Relaxed structures: CdZnSSe

One point defect at a time was put into CdZnSSe: Se-on-S antisite (site 2 of 4); S vacancy (site 4 of 4); Se vacancy (site 1 of 4). The perfect cell has 32 atoms. Its lattice was held, and the atoms relaxed.

CdZnSSe (Pm), relaxed in HSE06:
{"group": "Pm", "cell": {"a": 7.067, "b": 4.081, "c": 13.47, "beta": 90.0}, "sites": [["Cd", "1a", 0.6666, 0, 0.2671], ["Cd", "1a", 0.9997, 0, 0.9828], ["Cd", "1b", 0.1661, 0.5, 0.2618], ["Cd", "1b", 0.5005, 0.5, 0.9902], ["S", "1a", 0.001, 0, 0.7941], ["S", "1a", 0.0025, 0, 0.3306], ["S", "1a", 0.332, 0, 0.5604], ["S", "1b", 0.497, 0.5, 0.3333], ["Se", "1a", 0.6699, 0, 0.0702], ["Se", "1b", 0.1637, 0.5, 0.0662], ["Se", "1b", 0.4995, 0.5, 0.7946], ["Se", "1b", 0.8344, 0.5, 0.5595], ["Zn", "1a", 0.0101, 0, 0.5041], ["Zn", "1a", 0.3242, 0, 0.7362], ["Zn", "1b", 0.4898, 0.5, 0.5075], ["Zn", "1b", 0.8429, 0.5, 0.7415]]}

CdZnSSe (Pm), relaxed in r2SCAN+D3(BJ)-ATM:
{"group": "Pm", "cell": {"a": 6.997, "b": 4.04, "c": 13.41, "beta": 90.01}, "sites": [["Cd", "1a", 0.166, 0, 0.2612], ["Cd", "1a", 0.5011, 0, 0.9888], ["Cd", "1b", 0.6665, 0.5, 0.2676], ["Cd", "1b", 0.9991, 0.5, 0.981], ["S", "1a", 0.4964, 0, 0.3352], ["S", "1b", 0.0009, 0.5, 0.7927], ["S", "1b", 0.0029, 0.5, 0.3322], ["S", "1b", 0.3322, 0.5, 0.5608], ["Se", "1a", 0.1635, 0, 0.0663], ["Se", "1a", 0.4997, 0, 0.7936], ["Se", "1a", 0.8343, 0, 0.5596], ["Se", "1b", 0.6701, 0.5, 0.0714], ["Zn", "1a", 0.4894, 0, 0.5082], ["Zn", "1a", 0.8431, 0, 0.7408], ["Zn", "1b", 0.0106, 0.5, 0.5046], ["Zn", "1b", 0.324, 0.5, 0.7357]]}

A neutral Se-on-S antisite (site 2 of 4) in CdZnSSe (Pm), 32-atom cell, relaxed in HSE06:
32
Lattice="-7.0673 4.0807 0.0001 7.0673 4.0807 -0.0001 0.0002 4.0807 -13.4695" pbc="T T T"
Se 1.17 8.136 -12.555
Se -5.897 8.187 -12.555
Se -2.331 6.121 -12.532
Se -2.363 10.202 -12.504
Cd 1.177 4.091 -9.929
Cd -2.352 6.121 -9.882
Cd 4.706 6.121 -9.862
Cd 1.177 8.151 -9.929
S 0.011 6.121 -9.003
S -3.551 8.156 -8.984
S 3.516 8.167 -8.984
S 0.019 10.202 -9.031
Zn -6.996 6.121 -6.698
Zn 0.07 6.121 -6.666
Zn 3.465 4.079 -6.646
Zn 3.465 8.164 -6.646
Se -1.174 4.072 -5.948
S -4.722 6.121 -5.934
S 2.357 6.121 -5.942
Se -1.174 8.17 -5.948
Zn -4.776 6.121 -3.574
Zn 2.353 6.121 -3.581
Zn -1.141 4.025 -3.501
Zn -1.141 8.217 -3.501
S 0.011 2.04 -2.779
Se -3.54 4.085 -2.772
Se 3.527 4.077 -2.772
Se 0.005 6.121 -2.745
Cd -0.003 2.04 -0.24
Cd -3.53 4.076 -0.14
Cd 3.537 4.085 -0.14
Cd -0.003 6.121 -0.117

A neutral Se-on-S antisite (site 2 of 4) in CdZnSSe (Pm), 32-atom cell, relaxed in PBEsol:
32
Lattice="-6.9768 4.0292 0.0001 6.9768 4.0292 -0.0001 0.0002 4.0292 -13.3451" pbc="T T T"
Se -2.298 6.044 -12.406
Se 1.155 8.031 -12.437
Se -5.822 8.086 -12.437
Se -2.335 10.073 -12.375
Cd 1.161 4.042 -9.841
Cd -2.322 6.044 -9.787
Cd 4.645 6.044 -9.761
Cd 1.161 8.046 -9.841
S 0.012 6.044 -8.905
S -3.508 8.051 -8.886
S 3.468 8.066 -8.886
S 0.022 10.073 -8.937
Zn 3.415 4.027 -6.577
Zn -6.901 6.044 -6.635
Zn 0.073 6.044 -6.597
Zn 3.415 8.061 -6.577
Se -1.16 4.02 -5.895
S -4.661 6.044 -5.877
S 2.328 6.044 -5.885
Se -1.16 8.068 -5.895
Zn 2.322 6.044 -3.551
Zn -1.125 3.972 -3.472
Zn -4.718 6.044 -3.544
Zn -1.125 8.116 -3.472
S 0.011 2.015 -2.766
Se -3.494 4.034 -2.756
Se 3.483 4.024 -2.756
Se 0.003 6.044 -2.728
Cd -0.005 2.015 -0.259
Cd -3.481 4.025 -0.153
Cd 3.496 4.034 -0.153
Cd -0.006 6.044 -0.128

A neutral Se-on-S antisite (site 2 of 4) in CdZnSSe (Pm), 32-atom cell, relaxed in r2SCAN:
32
Lattice="-7.0282 4.0588 0.0002 7.0282 4.0588 -0.0002 0.0004 4.0588 -13.4533" pbc="T T T"
Se -2.317 6.088 -12.508
Se -5.865 8.144 -12.538
Se 1.164 8.091 -12.539
Se -2.352 10.147 -12.475
Cd 1.17 4.07 -9.922
Cd -2.339 6.088 -9.866
Cd 1.17 8.106 -9.922
Cd 4.68 6.088 -9.84
S 0.013 6.088 -8.972
S -3.534 8.111 -8.951
S 3.494 8.125 -8.951
S 0.023 10.147 -9.001
Zn -6.954 6.088 -6.686
Zn 0.072 6.088 -6.652
Zn 3.443 4.056 -6.631
Zn 3.443 8.12 -6.631
Se -1.167 4.05 -5.94
S -4.695 6.088 -5.922
S 2.344 6.088 -5.931
Se -1.167 8.127 -5.94
Zn -4.751 6.088 -3.577
Zn 2.339 6.088 -3.584
Zn -1.134 4.003 -3.506
Zn -1.134 8.174 -3.506
S 0.011 2.029 -2.792
Se -3.52 4.063 -2.781
Se 3.508 4.055 -2.781
Se 0.004 6.088 -2.753
Cd -0.006 2.029 -0.26
Cd -3.507 4.055 -0.155
Cd 3.521 4.062 -0.155
Cd -0.007 6.088 -0.132

A neutral Se-on-S antisite (site 2 of 4) in CdZnSSe (Pm), 32-atom cell, relaxed in r2SCAN+D3(BJ)-ATM:
32
Lattice="-6.9966 4.0405 0.0005 6.9966 4.0405 -0.0005 0.0009 4.0405 -13.4099" pbc="T T T"
Se -2.305 6.061 -12.464
Se -5.837 8.108 -12.498
Se 1.159 8.054 -12.498
Se -2.342 10.101 -12.43
Cd 1.165 4.053 -9.893
Cd 1.165 8.069 -9.893
Cd -2.328 6.061 -9.834
Cd 4.659 6.061 -9.806
S 0.024 10.101 -8.97
S 0.013 6.061 -8.94
S -3.519 8.074 -8.919
S 3.477 8.088 -8.919
Zn -6.922 6.061 -6.663
Zn 3.427 4.038 -6.606
Zn 0.072 6.061 -6.629
Zn 3.427 8.084 -6.606
Se -1.162 4.032 -5.921
S -4.673 6.061 -5.902
S 2.335 6.061 -5.911
Se -1.162 8.09 -5.921
Zn -4.73 6.061 -3.565
Zn 2.329 6.061 -3.573
Zn -1.129 3.985 -3.496
Zn -1.129 8.137 -3.496
S 0.011 2.02 -2.785
Se -3.503 4.045 -2.773
Se 3.493 4.036 -2.774
Se 0.004 6.061 -2.745
Cd -0.007 2.02 -0.265
Cd -3.489 4.037 -0.159
Cd 3.507 4.044 -0.159
Cd -0.009 6.061 -0.134

A neutral S vacancy (site 4 of 4) in CdZnSSe (Pm), 32-atom cell, relaxed in HSE06:
31
Lattice="-7.0673 4.0807 0.0001 7.0673 4.0807 -0.0001 0.0002 4.0807 -13.4695" pbc="T T T"
Se 1.162 8.161 -12.556
Se -2.347 6.144 -12.531
Se -5.887 8.161 -12.521
Se -2.347 10.179 -12.531
Cd 1.175 8.161 -9.873
Cd 1.696 4.081 -9.845
Cd 4.53 5.789 -9.844
Cd -2.537 6.453 -9.844
S 0.001 6.05 -9.119
S 3.583 8.161 -9.061
S 0.001 10.273 -9.119
Zn 0.038 2.086 -6.814
Zn 0.038 6.075 -6.814
Zn 3.509 8.161 -6.747
Zn 3.454 4.081 -6.153
S -4.746 6.112 -5.962
S 2.321 6.13 -5.962
Se -1.162 8.161 -5.981
Se -1.174 4.081 -5.938
Zn -4.813 6.101 -3.557
Zn 2.255 6.141 -3.557
Zn -1.109 4.081 -3.481
Zn -1.102 8.161 -3.487
S -0.007 2.035 -2.765
Se -3.549 4.081 -2.813
Se 3.512 4.081 -2.806
S -0.007 6.127 -2.765
Cd 0.011 2.029 -0.179
Cd -3.555 4.081 -0.173
Cd 0.011 6.133 -0.179
Cd 3.538 4.081 -0.103

A neutral S vacancy (site 4 of 4) in CdZnSSe (Pm), 32-atom cell, relaxed in PBEsol:
31
Lattice="-6.9768 4.0292 0.0001 6.9768 4.0292 -0.0001 0.0002 4.0292 -13.3451" pbc="T T T"
Se -2.315 6.074 -12.394
Se -5.82 8.058 -12.374
Se 1.145 8.058 -12.424
Se -2.315 10.043 -12.394
Cd 1.159 8.058 -9.767
Cd 1.719 4.029 -9.729
Cd 4.455 5.684 -9.734
Cd -2.522 6.404 -9.734
S -0.003 5.957 -9.039
S 3.551 8.058 -8.977
S -0.003 10.16 -9.039
Zn 0.04 5.997 -6.757
Zn -6.937 6.09 -6.757
Zn 3.458 8.058 -6.685
Zn 3.406 4.029 -6.13
Se -1.16 4.029 -5.882
S -4.689 6.029 -5.914
S 2.288 6.058 -5.914
Se -1.141 8.058 -5.936
Zn -4.75 6.03 -3.534
Zn 2.226 6.058 -3.534
Zn -1.091 8.058 -3.463
Zn -1.091 4.029 -3.446
Se -3.504 4.029 -2.796
Se 3.469 4.029 -2.777
S -0.007 2.007 -2.747
S -0.007 6.051 -2.747
Cd 0.013 2.002 -0.193
Cd -3.523 4.029 -0.183
Cd 0.013 6.056 -0.193
Cd 3.496 4.029 -0.104

A neutral S vacancy (site 4 of 4) in CdZnSSe (Pm), 32-atom cell, relaxed in r2SCAN:
31
Lattice="-7.0282 4.0588 0.0002 7.0282 4.0588 -0.0002 0.0004 4.0588 -13.4533" pbc="T T T"
Se -2.332 6.112 -12.495
Se -5.856 8.118 -12.485
Se 1.154 8.118 -12.535
Se -2.332 10.123 -12.495
Cd 1.171 8.118 -9.858
Cd 1.72 4.059 -9.812
Cd 4.484 5.716 -9.81
Cd -2.544 6.46 -9.81
S -0.003 6.007 -9.1
S -0.003 10.228 -9.1
S 3.576 8.118 -9.042
Zn 0.04 2.077 -6.811
Zn 0.04 6.04 -6.811
Zn 3.491 8.118 -6.743
Zn 3.433 4.059 -6.142
S -4.72 6.078 -5.959
S 2.308 6.098 -5.959
Se -1.154 8.118 -5.982
Se -1.166 4.059 -5.93
Zn -4.787 6.069 -3.564
Zn 2.242 6.108 -3.564
Zn -1.102 4.059 -3.485
Zn -1.097 8.118 -3.496
S -0.007 2.022 -2.776
Se -3.53 4.059 -2.82
Se 3.493 4.059 -2.811
S -0.007 6.095 -2.776
Cd 0.009 2.014 -0.192
Cd -3.536 4.059 -0.181
Cd 0.009 6.104 -0.192
Cd 3.522 4.059 -0.111

A neutral S vacancy (site 4 of 4) in CdZnSSe (Pm), 32-atom cell, relaxed in r2SCAN+D3(BJ)-ATM:
31
Lattice="-6.9966 4.0405 0.0005 6.9966 4.0405 -0.0005 0.0009 4.0405 -13.4099" pbc="T T T"
Se 1.149 8.081 -12.495
Se -2.32 6.086 -12.442
Se -5.831 8.081 -12.432
Se -2.32 10.076 -12.442
Cd 1.717 4.04 -9.77
Cd 4.457 5.677 -9.767
Cd -2.539 6.445 -9.766
Cd 1.169 8.081 -9.829
S -0.005 5.977 -9.075
S -0.005 10.185 -9.075
S 3.567 8.081 -9.017
Zn 0.04 2.068 -6.791
Zn 0.04 6.013 -6.791
Zn 3.474 8.081 -6.724
Zn 3.419 4.04 -6.151
Se -1.147 8.081 -5.968
Se -1.161 4.04 -5.908
S -4.698 6.049 -5.945
S 2.298 6.072 -5.945
Zn -4.763 6.044 -3.555
Zn 2.234 6.078 -3.555
Zn -1.096 4.04 -3.47
Zn -1.094 8.081 -3.488
S -0.007 2.012 -2.768
Se -3.514 4.04 -2.81
Se 3.478 4.04 -2.798
S -0.007 6.069 -2.768
Cd 0.008 2.002 -0.194
Cd -3.522 4.04 -0.18
Cd 0.008 6.079 -0.194
Cd 3.511 4.04 -0.111

A neutral Se vacancy (site 1 of 4) in CdZnSSe (Pm), 32-atom cell, relaxed in HSE06:
31
Lattice="-7.0673 4.0807 0.0001 7.0673 4.0807 -0.0001 0.0002 4.0807 -13.4695" pbc="T T T"
Se -5.831 8.082 -12.721
Se 1.237 8.241 -12.721
Se -2.426 6.121 -12.649
Cd 1.148 4.126 -10.114
Cd 1.148 8.116 -10.114
Cd -2.315 6.121 -10.022
Cd 4.704 6.121 -9.318
S 0.019 6.121 -9.058
S 0.078 10.202 -9.078
S -3.601 8.103 -9.006
S 3.466 8.22 -9.006
Zn -6.973 6.121 -6.695
Zn 0.078 6.121 -6.695
Zn 3.437 4.064 -6.615
Zn 3.437 8.178 -6.615
Se -1.175 4.075 -5.966
Se -1.175 8.167 -5.966
S -4.729 6.121 -5.912
S 2.343 6.121 -5.895
Zn -1.118 4.083 -3.484
Zn -4.776 6.121 -3.517
Zn 2.275 6.121 -3.452
Zn -1.118 8.159 -3.484
S 0 2.04 -2.772
Se -3.528 4.095 -2.733
Se 3.539 4.066 -2.733
S -0.027 6.121 -2.749
Cd 0.005 2.04 -0.178
Cd 3.815 3.636 -0.059
Cd -3.253 4.525 -0.059
Cd -0.487 6.121 -0.14

A neutral Se vacancy (site 1 of 4) in CdZnSSe (Pm), 32-atom cell, relaxed in PBEsol:
31
Lattice="-6.9768 4.0292 0.0001 6.9768 4.0292 -0.0001 0.0002 4.0292 -13.3451" pbc="T T T"
Se -5.743 7.962 -12.624
Se 1.234 8.155 -12.625
Se -2.414 6.044 -12.54
Cd 1.13 4.08 -10.041
Cd 1.13 8.008 -10.041
Cd -2.28 6.044 -9.935
Cd 4.642 6.044 -9.211
S 0.024 6.044 -8.96
S 0.09 10.073 -8.992
S -3.566 7.989 -8.912
S 3.411 8.128 -8.912
Zn 3.389 4.014 -6.553
Zn -6.882 6.044 -6.641
Zn 0.082 6.044 -6.626
Zn 3.389 8.073 -6.553
Se -1.161 4.023 -5.91
S -4.67 6.044 -5.85
Se -1.161 8.064 -5.91
S 2.314 6.044 -5.827
Zn -1.1 4.029 -3.451
Zn -4.72 6.044 -3.486
Zn -1.1 8.058 -3.451
Zn 2.243 6.044 -3.414
S -0.002 2.015 -2.748
Se -3.482 4.044 -2.703
Se 3.495 4.014 -2.703
S -0.03 6.044 -2.724
Cd 0.003 2.015 -0.177
Cd 3.79 3.558 -0.058
Cd -3.187 4.501 -0.058
Cd -0.519 6.044 -0.143

A neutral Se vacancy (site 1 of 4) in CdZnSSe (Pm), 32-atom cell, relaxed in r2SCAN:
31
Lattice="-7.0282 4.0588 0.0002 7.0282 4.0588 -0.0002 0.0004 4.0588 -13.4533" pbc="T T T"
Se -5.792 8.03 -12.72
Se 1.236 8.205 -12.721
Se -2.42 6.088 -12.636
Cd 1.138 4.108 -10.119
Cd 1.138 8.068 -10.119
Cd -2.299 6.088 -10.013
Cd 4.677 6.088 -9.287
S 0.088 10.147 -9.055
S 0.023 6.088 -9.027
S -3.591 8.051 -8.978
S 3.438 8.184 -8.979
Zn -6.932 6.088 -6.687
Zn 0.081 6.088 -6.68
Zn 3.415 4.042 -6.604
Zn 3.415 8.134 -6.604
Se -1.168 4.053 -5.957
Se -1.168 8.123 -5.957
S -4.703 6.088 -5.898
S 2.331 6.088 -5.878
Zn -1.111 4.063 -3.486
Zn -4.748 6.088 -3.517
Zn -1.111 8.114 -3.486
Zn 2.262 6.088 -3.448
S -0.001 2.029 -2.785
S -0.028 6.088 -2.751
Se 3.521 4.045 -2.729
Se -3.508 4.073 -2.729
Cd 0.003 2.029 -0.197
Cd 3.813 3.59 -0.056
Cd -3.215 4.528 -0.056
Cd -0.517 6.088 -0.14

A neutral Se vacancy (site 1 of 4) in CdZnSSe (Pm), 32-atom cell, relaxed in r2SCAN+D3(BJ)-ATM:
31
Lattice="-6.9966 4.0405 0.0005 6.9966 4.0405 -0.0005 0.0009 4.0405 -13.4099" pbc="T T T"
Se -5.763 7.991 -12.685
Se 1.233 8.17 -12.685
Se -2.411 6.061 -12.596
Cd 1.131 4.091 -10.093
Cd 1.131 8.03 -10.093
Cd -2.287 6.061 -9.981
Cd 4.655 6.061 -9.283
S 0.024 6.061 -8.994
S -3.577 8.014 -8.951
S 3.42 8.148 -8.952
S 0.089 10.101 -9.03
Zn -6.902 6.061 -6.668
Zn 0.082 6.061 -6.654
Zn 3.4 4.026 -6.583
Zn 3.4 8.095 -6.583
Se -1.164 4.035 -5.937
S -4.681 6.061 -5.879
S 2.323 6.061 -5.853
Se -1.164 8.086 -5.937
Zn -1.107 4.045 -3.474
Zn -4.724 6.061 -3.506
Zn -1.107 8.076 -3.474
Zn 2.252 6.061 -3.429
S -0.001 2.02 -2.78
Se 3.505 4.026 -2.712
Se -3.491 4.055 -2.712
S -0.028 6.061 -2.735
Cd 0.002 2.02 -0.205
Cd -0.522 6.061 -0.132
Cd 3.802 3.566 -0.046
Cd -3.194 4.515 -0.046
